Relaxed structures: HgZn2S3

In HgZn2S3, a fraction x of the Zn atoms was replaced by Mg. Every composition used one cell of 12 atoms with 4 of these sites, and the atoms and the lattice relaxed.

HgZn2S3 (Cm), relaxed in HSE06 (our DFT code):
{"group": "Cm", "cell": {"a": 6.824, "b": 3.939, "c": 10.018, "beta": 103.12}, "sites": [["Hg", "2a", 0.0022, 0, 0.0069], ["S", "2a", 0.0274, 0.5, 0.5823], ["S", "2a", 0.0886, 0, 0.2657], ["S", "2a", 0.2988, 0, 0.8965], ["Zn", "2a", 0.219, 0, 0.6571], ["Zn", "2a", 0.4472, 0, 0.3415]]}

HgZn2S3 (Cm), relaxed in PBEsol (our DFT code):
{"group": "Cm", "cell": {"a": 6.731, "b": 3.888, "c": 9.936, "beta": 103.06}, "sites": [["Hg", "2a", 0.4971, 0.5, 0.9913], ["S", "2a", 0.2019, 0.5, 0.1057], ["S", "2a", 0.4112, 0.5, 0.7333], ["S", "2a", 0.4726, 0, 0.4181], ["Zn", "2a", 0.0528, 0.5, 0.6581], ["Zn", "2a", 0.2811, 0.5, 0.3435]]}

HgZn2S3 (Cm), relaxed in r2SCAN (our DFT code):
{"group": "Cm", "cell": {"a": 6.772, "b": 3.911, "c": 10.022, "beta": 103.02}, "sites": [["Hg", "2a", 0.4969, 0.5, 0.9908], ["S", "2a", 0.2022, 0.5, 0.1066], ["S", "2a", 0.4111, 0.5, 0.733], ["S", "2a", 0.4728, 0, 0.4186], ["Zn", "2a", 0.0526, 0.5, 0.6575], ["Zn", "2a", 0.2811, 0.5, 0.3435]]}

HgZn2S3 (Cm), relaxed in GAM (VASP):
{"group": "Cm", "cell": {"a": 6.939, "b": 4.007, "c": 10.207, "beta": 103.09}, "sites": [["Hg", "2a", 0.4975, 0.5, 0.9936], ["S", "2a", 0.2015, 0.5, 0.1054], ["S", "2a", 0.411, 0.5, 0.7328], ["S", "2a", 0.4729, 0, 0.418], ["Zn", "2a", 0.0525, 0.5, 0.6572], ["Zn", "2a", 0.2812, 0.5, 0.3429]]}

HgZn2S3 (Cm), relaxed in r2SCAN+D4 (our DFT code):
{"group": "Cm", "cell": {"a": 6.742, "b": 3.894, "c": 9.993, "beta": 103.0}, "sites": [["Hg", "2a", 0.0033, 0, 0.0097], ["S", "2a", 0.0271, 0.5, 0.5813], ["S", "2a", 0.0889, 0, 0.2671], ["S", "2a", 0.2977, 0, 0.8931], ["Zn", "2a", 0.2188, 0, 0.6563], ["Zn", "2a", 0.4474, 0, 0.3425]]}

Hg2MgZn3S6 (Cm), relaxed in HSE06 (our DFT code):
{"group": "Cm", "cell": {"a": 19.713, "b": 3.973, "c": 6.892, "beta": 96.72}, "sites": [["Hg", "2a", 0.4946, 0.5, 0.0002], ["Hg", "2a", 0.498, 0, 0.4978], ["Mg", "2a", 0.1719, 0.5, 0.8903], ["S", "2a", 0.0476, 0.5, 0.851], ["S", "2a", 0.0517, 0, 0.3488], ["S", "2a", 0.2097, 0.5, 0.2447], ["S", "2a", 0.2108, 0, 0.7279], ["S", "2a", 0.3655, 0.5, 0.9566], ["S", "2a", 0.3683, 0, 0.4552], ["Zn", "2a", 0.1717, 0, 0.3905], ["Zn", "2a", 0.3298, 0.5, 0.2799], ["Zn", "2a", 0.3306, 0, 0.7738]]}

Hg2MgZn3S6 (Cm), relaxed in PBEsol (our DFT code):
{"group": "Cm", "cell": {"a": 19.575, "b": 3.929, "c": 6.82, "beta": 96.71}, "sites": [["Hg", "2a", 0.0023, 0.5, 0.5029], ["Hg", "2a", 0.0068, 0, 0.9988], ["Mg", "2a", 0.3279, 0, 0.1094], ["S", "2a", 0.1319, 0.5, 0.5451], ["S", "2a", 0.1354, 0, 0.0433], ["S", "2a", 0.2884, 0.5, 0.2747], ["S", "2a", 0.2898, 0, 0.7528], ["S", "2a", 0.4472, 0.5, 0.6513], ["S", "2a", 0.4527, 0, 0.1484], ["Zn", "2a", 0.1692, 0.5, 0.2269], ["Zn", "2a", 0.1702, 0, 0.7195], ["Zn", "2a", 0.3281, 0.5, 0.6101]]}

Hg2MgZn3S6 (Cm), relaxed in r2SCAN (our DFT code):
{"group": "Cm", "cell": {"a": 19.743, "b": 3.95, "c": 6.852, "beta": 96.67}, "sites": [["Hg", "2a", 0.4931, 0.5, 0.0009], ["Hg", "2a", 0.4973, 0, 0.4969], ["Mg", "2a", 0.172, 0.5, 0.8903], ["S", "2a", 0.0483, 0.5, 0.8517], ["S", "2a", 0.0534, 0, 0.349], ["S", "2a", 0.2103, 0.5, 0.2459], ["S", "2a", 0.2115, 0, 0.727], ["S", "2a", 0.3647, 0.5, 0.9564], ["S", "2a", 0.3678, 0, 0.4548], ["Zn", "2a", 0.1721, 0, 0.3905], ["Zn", "2a", 0.3294, 0.5, 0.2801], ["Zn", "2a", 0.3303, 0, 0.7731]]}

HgMgZnS3 (Cm), relaxed in HSE06 (our DFT code):
{"group": "Cm", "cell": {"a": 19.738, "b": 4.012, "c": 6.963, "beta": 96.76}, "sites": [["Hg", "2a", 0.0009, 0, 0.0027], ["Hg", "2a", 0.4949, 0, 0.4984], ["Mg", "2a", 0.1723, 0, 0.3897], ["Mg", "2a", 0.3312, 0, 0.7815], ["S", "2a", 0.0478, 0, 0.3535], ["S", "2a", 0.0499, 0.5, 0.8476], ["S", "2a", 0.2065, 0, 0.7434], ["S", "2a", 0.21, 0.5, 0.2261], ["S", "2a", 0.3655, 0, 0.448], ["S", "2a", 0.3707, 0.5, 0.9648], ["Zn", "2a", 0.1701, 0.5, 0.8893], ["Zn", "2a", 0.3303, 0.5, 0.2716]]}

HgMgZnS3 (Cm), relaxed in PBEsol (our DFT code):
{"group": "Cm", "cell": {"a": 19.578, "b": 3.977, "c": 6.918, "beta": 96.8}, "sites": [["Hg", "2a", 0.002, 0, 0.005], ["Hg", "2a", 0.4933, 0, 0.4993], ["Mg", "2a", 0.1728, 0, 0.3894], ["Mg", "2a", 0.3316, 0, 0.7822], ["S", "2a", 0.0476, 0, 0.3561], ["S", "2a", 0.0505, 0.5, 0.847], ["S", "2a", 0.206, 0, 0.7451], ["S", "2a", 0.2103, 0.5, 0.2221], ["S", "2a", 0.3643, 0, 0.4449], ["S", "2a", 0.3716, 0.5, 0.9675], ["Zn", "2a", 0.17, 0.5, 0.8881], ["Zn", "2a", 0.3301, 0.5, 0.2698]]}

HgMgZnS3 (Cm), relaxed in r2SCAN (our DFT code):
{"group": "Cm", "cell": {"a": 19.757, "b": 3.995, "c": 6.939, "beta": 96.73}, "sites": [["Hg", "2a", 0.007, 0.5, 0.5019], ["Hg", "2a", 0.4986, 0.5, 0.9962], ["Mg", "2a", 0.1689, 0.5, 0.2177], ["Mg", "2a", 0.3275, 0.5, 0.6102], ["S", "2a", 0.129, 0, 0.034], ["S", "2a", 0.1357, 0.5, 0.5537], ["S", "2a", 0.2897, 0, 0.7755], ["S", "2a", 0.2934, 0.5, 0.2555], ["S", "2a", 0.4488, 0, 0.1532], ["S", "2a", 0.4515, 0.5, 0.6444], ["Zn", "2a", 0.1702, 0, 0.73], ["Zn", "2a", 0.3298, 0, 0.1111]]}

HgMgZnS3 (Cm), relaxed in GAM (VASP):
{"group": "Cm", "cell": {"a": 20.092, "b": 4.065, "c": 7.038, "beta": 96.66}, "sites": [["Hg", "2a", 0.4956, 0, 0.4982], ["Hg", "2a", 0.4996, 0.5, 0.0012], ["Mg", "2a", 0.172, 0, 0.3895], ["Mg", "2a", 0.33, 0, 0.7808], ["S", "2a", 0.0496, 0, 0.3524], ["S", "2a", 0.0518, 0.5, 0.8492], ["S", "2a", 0.2072, 0, 0.7412], ["S", "2a", 0.2099, 0.5, 0.2299], ["S", "2a", 0.3652, 0, 0.4502], ["S", "2a", 0.3685, 0.5, 0.9615], ["Zn", "2a", 0.1711, 0.5, 0.8908], ["Zn", "2a", 0.3295, 0.5, 0.2717]]}

HgMgZnS3 (Cm), relaxed in r2SCAN+D4 (our DFT code):
{"group": "Cm", "cell": {"a": 19.692, "b": 3.979, "c": 6.913, "beta": 96.72}, "sites": [["Hg", "2a", 0.0073, 0.5, 0.5018], ["Hg", "2a", 0.4986, 0.5, 0.9958], ["Mg", "2a", 0.1688, 0.5, 0.2178], ["Mg", "2a", 0.3274, 0.5, 0.6101], ["S", "2a", 0.129, 0, 0.034], ["S", "2a", 0.1359, 0.5, 0.5538], ["S", "2a", 0.2898, 0, 0.7757], ["S", "2a", 0.2933, 0.5, 0.2556], ["S", "2a", 0.4487, 0, 0.1533], ["S", "2a", 0.4513, 0.5, 0.6438], ["Zn", "2a", 0.1703, 0, 0.7301], ["Zn", "2a", 0.3297, 0, 0.1114]]}

Hg2Mg3ZnS6 (Cm), relaxed in PBEsol (our DFT code):
{"group": "Cm", "cell": {"a": 19.655, "b": 4.025, "c": 6.99, "beta": 96.83}, "sites": [["Hg", "2a", 0.4952, 0, 0.4946], ["Hg", "2a", 0.4991, 0.5, 0.0043], ["Mg", "2a", 0.1704, 0.5, 0.8898], ["Mg", "2a", 0.1731, 0, 0.3912], ["Mg", "2a", 0.3338, 0, 0.7796], ["S", "2a", 0.0448, 0.5, 0.8456], ["S", "2a", 0.0476, 0, 0.3519], ["S", "2a", 0.2089, 0, 0.737], ["S", "2a", 0.2114, 0.5, 0.2357], ["S", "2a", 0.3659, 0, 0.4437], ["S", "2a", 0.3691, 0.5, 0.9687], ["Zn", "2a", 0.3309, 0.5, 0.2745]]}

Hg2Mg3ZnS6 (Cm), relaxed in r2SCAN (our DFT code):
{"group": "Cm", "cell": {"a": 19.832, "b": 4.039, "c": 7.007, "beta": 96.77}, "sites": [["Hg", "2a", 0.4947, 0, 0.4942], ["Hg", "2a", 0.4987, 0.5, 0.0039], ["Mg", "2a", 0.1706, 0.5, 0.8898], ["Mg", "2a", 0.173, 0, 0.3913], ["Mg", "2a", 0.3329, 0, 0.7797], ["S", "2a", 0.0461, 0.5, 0.846], ["S", "2a", 0.0486, 0, 0.3522], ["S", "2a", 0.209, 0, 0.7372], ["S", "2a", 0.2113, 0.5, 0.2358], ["S", "2a", 0.3657, 0, 0.4452], ["S", "2a", 0.3688, 0.5, 0.967], ["Zn", "2a", 0.3305, 0.5, 0.2741]]}

HgMg2S3 (Cm), relaxed in HSE06 (our DFT code):
{"group": "Cm", "cell": {"a": 7.082, "b": 4.089, "c": 10.122, "beta": 103.48}, "sites": [["Hg", "2a", 0.0007, 0, 0.0022], ["Mg", "2a", 0.2193, 0, 0.658], ["Mg", "2a", 0.4451, 0, 0.3351], ["S", "2a", 0.0282, 0.5, 0.5845], ["S", "2a", 0.0875, 0, 0.2623], ["S", "2a", 0.3026, 0, 0.9079]]}

HgMg2S3 (Cm), relaxed in PBEsol (our DFT code):
{"group": "Cm", "cell": {"a": 7.065, "b": 4.08, "c": 10.044, "beta": 103.57}, "sites": [["Hg", "2a", 0.4994, 0.5, 0.9984], ["Mg", "2a", 0.0554, 0.5, 0.666], ["Mg", "2a", 0.2807, 0.5, 0.3422], ["S", "2a", 0.1969, 0.5, 0.0907], ["S", "2a", 0.4127, 0.5, 0.7378], ["S", "2a", 0.4716, 0, 0.4149]]}

HgMg2S3 (Cm), relaxed in r2SCAN (our DFT code):
{"group": "Cm", "cell": {"a": 7.079, "b": 4.088, "c": 10.136, "beta": 103.47}, "sites": [["Hg", "2a", 0.001, 0, 0.0028], ["Mg", "2a", 0.2193, 0, 0.6577], ["Mg", "2a", 0.445, 0, 0.3352], ["S", "2a", 0.0281, 0.5, 0.5843], ["S", "2a", 0.0876, 0, 0.2629], ["S", "2a", 0.3024, 0, 0.907]]}

HgMg2S3 (Cm), relaxed in GAM (VASP):
{"group": "Cm", "cell": {"a": 7.136, "b": 4.121, "c": 10.284, "beta": 103.38}, "sites": [["Hg", "2a", 0.0009, 0, 0.0037], ["Mg", "2a", 0.2189, 0, 0.6565], ["Mg", "2a", 0.4461, 0, 0.3375], ["S", "2a", 0.0279, 0.5, 0.5835], ["S", "2a", 0.0888, 0, 0.2659], ["S", "2a", 0.3007, 0, 0.9029]]}

HgMg2S3 (Cm), relaxed in r2SCAN+D4 (our DFT code):
{"group": "Cm", "cell": {"a": 7.055, "b": 4.074, "c": 10.098, "beta": 103.47}, "sites": [["Hg", "2a", 0.001, 0, 0.0029], ["Mg", "2a", 0.2192, 0, 0.6575], ["Mg", "2a", 0.445, 0, 0.3352], ["S", "2a", 0.0282, 0.5, 0.5844], ["S", "2a", 0.0876, 0, 0.2631], ["S", "2a", 0.3023, 0, 0.9068]]}
